Relaxed structures: NbC

In NbC, every Nb atom was replaced by Sc, V, In or Ta. Each began in the structure of NbC, and the atoms and the lattice relaxed within its symmetry.

ScC (Fm-3m), held on the lattice of NbC, relaxed in PBEsol (VASP):
{"group": "Fm-3m", "cell": {"a": 4.448}, "sites": [["C", "4a", 0, 0, 0], ["Sc", "4b", 0, 0, 0.5]]}
